Relaxed structures: Ti2SnS4Te2

In Ti2SnS4Te2, every Ti atom was replaced by Ge, Zr or Mo. Each began in the structure of Ti2SnS4Te2, and the atoms and the lattice relaxed within its symmetry.

Ti2SnS4Te2 (Cm), relaxed in r2SCAN+rVV10:
{"group": "Cm", "cell": {"a": 14.855, "b": 3.565, "c": 8.888, "beta": 109.12}, "sites": [["S", "2a", 0.0499, 0.5, 0.2952], ["S", "2a", 0.1951, 0, 0.6153], ["S", "2a", 0.2871, 0.5, 0.3594], ["S", "2a", 0.4569, 0, 0.712], ["Sn", "2a", 0.3284, 0.5, 0.6628], ["Te", "2a", 0.1442, 0, 0.0035], ["Te", "2a", 0.3626, 0.5, 0.0043], ["Ti", "2a", 0.0079, 0.5, 0.0122], ["Ti", "2a", 0.1679, 0, 0.3353]]}

SnGe2S4Te2 (Cm), relaxed in rVV10:
{"group": "Cm", "cell": {"a": 13.162, "b": 3.779, "c": 9.21, "beta": 102.82}, "sites": [["Ge", "2a", 0.0063, 0.5, 0.9382], ["Ge", "2a", 0.3209, 0.5, 0.6605], ["S", "2a", 0.0264, 0.5, 0.3089], ["S", "2a", 0.1889, 0, 0.6439], ["S", "2a", 0.308, 0.5, 0.3952], ["S", "2a", 0.4598, 0, 0.6797], ["Sn", "2a", 0.1587, 0, 0.3572], ["Te", "2a", 0.1703, 0, 0.0125], ["Te", "2a", 0.3606, 0.5, 0.0038]]}

Zr2SnS4Te2 (Cm), relaxed in rVV10:
{"group": "Cm", "cell": {"a": 15.222, "b": 3.77, "c": 9.031, "beta": 106.33}, "sites": [["S", "2a", 0.0435, 0.5, 0.3009], ["S", "2a", 0.2113, 0, 0.6422], ["S", "2a", 0.2994, 0.5, 0.3692], ["S", "2a", 0.4552, 0, 0.6984], ["Sn", "2a", 0.1681, 0, 0.3381], ["Te", "2a", 0.1425, 0, 0.9966], ["Te", "2a", 0.3526, 0.5, 0.0043], ["Zr", "2a", 0.3332, 0.5, 0.6563], ["Zr", "2a", 0.494, 0, 0.9941]]}

SnMo2S4Te2 (Cm), relaxed in r2SCAN+rVV10:
{"group": "Cm", "cell": {"a": 15.171, "b": 3.408, "c": 8.891, "beta": 112.61}, "sites": [["Mo", "2a", 0.0275, 0.5, 0.0407], ["Mo", "2a", 0.1485, 0, 0.2937], ["S", "2a", 0.0435, 0.5, 0.318], ["S", "2a", 0.1934, 0, 0.6039], ["S", "2a", 0.2789, 0.5, 0.354], ["S", "2a", 0.4583, 0, 0.7278], ["Sn", "2a", 0.324, 0.5, 0.6599], ["Te", "2a", 0.1507, 0, 0.9902], ["Te", "2a", 0.3751, 0.5, 0.0118]]}

SnMo2S4Te2 (Cm), relaxed in rVV10:
{"group": "Cm", "cell": {"a": 15.171, "b": 3.461, "c": 8.864, "beta": 111.17}, "sites": [["Mo", "2a", 0.0278, 0.5, 0.0406], ["Mo", "2a", 0.1483, 0, 0.294], ["S", "2a", 0.042, 0.5, 0.3213], ["S", "2a", 0.1911, 0, 0.6048], ["S", "2a", 0.2786, 0.5, 0.3498], ["S", "2a", 0.461, 0, 0.7267], ["Sn", "2a", 0.3245, 0.5, 0.6605], ["Te", "2a", 0.1521, 0, 0.9847], ["Te", "2a", 0.3746, 0.5, 0.0175]]}

SnGe2S4Te2 (Cm), held on the lattice of Ti2SnS4Te2, relaxed in r2SCAN+rVV10:
{"group": "Cm", "cell": {"a": 14.846, "b": 3.565, "c": 8.89, "beta": 109.12}, "sites": [["Ge", "2a", 0.0024, 0.5, 0.0047], ["Ge", "2a", 0.1712, 0, 0.3353], ["S", "2a", 0.0534, 0.5, 0.3001], ["S", "2a", 0.1954, 0, 0.6145], ["S", "2a", 0.2913, 0.5, 0.3655], ["S", "2a", 0.455, 0, 0.7023], ["Sn", "2a", 0.3275, 0.5, 0.664], ["Te", "2a", 0.1407, 0, 0.007], ["Te", "2a", 0.3632, 0.5, 0.0066]]}

SnGe2S4Te2 (Cm), held on the lattice of Ti2SnS4Te2, relaxed in rVV10:
{"group": "Cm", "cell": {"a": 14.701, "b": 3.637, "c": 8.824, "beta": 107.16}, "sites": [["Ge", "2a", 0.3285, 0.5, 0.6641], ["Ge", "2a", 0.4964, 0, 0.9963], ["S", "2a", 0.0441, 0.5, 0.3052], ["S", "2a", 0.2051, 0, 0.6354], ["S", "2a", 0.3091, 0.5, 0.3817], ["S", "2a", 0.4487, 0, 0.6955], ["Sn", "2a", 0.1734, 0, 0.3337], ["Te", "2a", 0.1416, 0, 0.9837], ["Te", "2a", 0.353, 0.5, 0.0042]]}
